Relaxed structures: ZrRu

Hydrostatic pressure was applied to ZrRu. The atoms and the lattice relaxed at each pressure.

ZrRu (Pm-3m), relaxed in WC (GPAW):
{"group": "Pm-3m", "cell": {"a": 3.236}, "sites": [["Ru", "1a", 0, 0, 0], ["Zr", "1b", 0.5, 0.5, 0.5]]}

ZrRu (Pm-3m), at 2 GPa, relaxed in PBEsol (VASP):
{"group": "Pm-3m", "cell": {"a": 3.222}, "sites": [["Ru", "1a", 0, 0, 0], ["Zr", "1b", 0.5, 0.5, 0.5]]}

ZrRu (Pm-3m), at 2 GPa, relaxed in WC (GPAW):
{"group": "Pm-3m", "cell": {"a": 3.225}, "sites": [["Ru", "1a", 0, 0, 0], ["Zr", "1b", 0.5, 0.5, 0.5]]}

ZrRu (Pm-3m), at 2 GPa, relaxed in r2SCAN (VASP):
{"group": "Pm-3m", "cell": {"a": 3.25}, "sites": [["Ru", "1a", 0, 0, 0], ["Zr", "1b", 0.5, 0.5, 0.5]]}

ZrRu (Pm-3m), at 4 GPa, relaxed in PBEsol (VASP):
{"group": "Pm-3m", "cell": {"a": 3.212}, "sites": [["Ru", "1a", 0, 0, 0], ["Zr", "1b", 0.5, 0.5, 0.5]]}

ZrRu (Pm-3m), at 4 GPa, relaxed in WC (GPAW):
{"group": "Pm-3m", "cell": {"a": 3.215}, "sites": [["Ru", "1a", 0, 0, 0], ["Zr", "1b", 0.5, 0.5, 0.5]]}

ZrRu (Pm-3m), at 4 GPa, relaxed in r2SCAN (VASP):
{"group": "Pm-3m", "cell": {"a": 3.239}, "sites": [["Ru", "1a", 0, 0, 0], ["Zr", "1b", 0.5, 0.5, 0.5]]}

ZrRu (Pm-3m), at 8 GPa, relaxed in PBEsol (VASP):
{"group": "Pm-3m", "cell": {"a": 3.192}, "sites": [["Ru", "1a", 0, 0, 0], ["Zr", "1b", 0.5, 0.5, 0.5]]}

ZrRu (Pm-3m), at 8 GPa, relaxed in WC (GPAW):
{"group": "Pm-3m", "cell": {"a": 3.195}, "sites": [["Ru", "1a", 0, 0, 0], ["Zr", "1b", 0.5, 0.5, 0.5]]}

ZrRu (Pm-3m), at 8 GPa, relaxed in r2SCAN (VASP):
{"group": "Pm-3m", "cell": {"a": 3.219}, "sites": [["Ru", "1a", 0, 0, 0], ["Zr", "1b", 0.5, 0.5, 0.5]]}
